Orthorhombic K3VO3F2 from first principles

The starting structure is that of K3PO3F2 (Fmm2), with P replaced by V.

Method
VASP relaxed the atoms and the lattice in PBE+U, with PBE PAW potentials (O, F, K_sv, V_pv), a 520 eV cutoff, Gaussian smearing of 0.05 eV, U = 3.25 eV on V d and 4×4×4 k-points along the computed cell's own vectors. r2SCAN was run once at that geometry, with no U, from the same starting spins. The spins are collinear and spin–orbit coupling is left out, so no moment has an orbital part. An atom's moment is the part within a sphere round it, so the atoms' moments needn't add up to the cell's.

Computing times, on virtual CPUs of a shared Intel Xeon server
Method | k-points | Work | Runs | Total CPU time
PBE+U (VASP) | 4×4×4 | 1 cell of 18 atoms, relaxed | 3 | 1.7 h
r2SCAN (VASP) | 4×4×4 | 1 cell of 18 atoms, fixed geometry | 1 | 99 min
A total includes any relaxation, mostly from another method's geometry, and further runs for band edges, spin states, other properties or references, whose cells and meshes can differ.

The PBE+U formation energy is against the pure elements, each relaxed by the same method but with no U on V. It includes the fitted corrections of Wang et al. (2021) that the Materials Project uses: −0.687 eV for each O, −0.462 eV for each F and −1.700 eV for each V. In a test on known compounds, such values lay typically 0.05 eV per atom from measured enthalpies, and over 0.18 in one case of ten. It doesn't show whether the crystal is stable against other compounds.

Results
Property | Method and value
Net spin moment of the 18-atom cell | PBE+U gives 0.00 μB, r2SCAN gives 0.00 μB
Formation energy | PBE+U gives −2.627 eV/atom
Volume | PBE+U gives 18.27 Å³ per atom

In PBE+U the state given has no atom with a moment of 0.1 μB or more, and a gap at the computed k-points. Its spins started with sizes of 3 μB on V. The crystal was first relaxed from a start with parallel spins, and one other pattern of signs was then tried at that geometry. That ended with much the same moments as the first. An order that wasn't tried may lie lower. The relaxation kept the symmetry of the atoms and their starting spins. Any distortions of under 0.02 Å were then averaged out.

Structure
The crystal is orthorhombic, Fmm2 (No. 42), with a = 10.619 Å, b = 11.882 Å, c = 10.426 Å. These and the sites are of the conventional cell, and the computed one has 18 atoms.

Element | Site | Position | Spin moment in PBE+U (μB) | Spin moment in r2SCAN (μB)
O | 8c | 0, 0.3340, 0.1348 | 0.00 | 0.00
O | 16e | 0.1298, 0.1641, 0.0024 | 0.00 | 0.00
F | 8d | 0.2446, 0, 0.2530 | 0.00 | 0.00
F | 8c | 0, 0.1554, 0.3628 | 0.00 | 0.00
K | 4a | 0, 0, 0.8140 | 0.00 | 0.00
K | 4a | 0, 0, 0.1788 | 0.00 | 0.00
K | 8d | 0.3065, 0, 0.0043 | 0.00 | 0.00
K | 8b | 1/4, 1/4, 0.2396 | 0.00 | 0.00
V | 8c | 0, 0.2479, 0.0042 | 0.00 | 0.00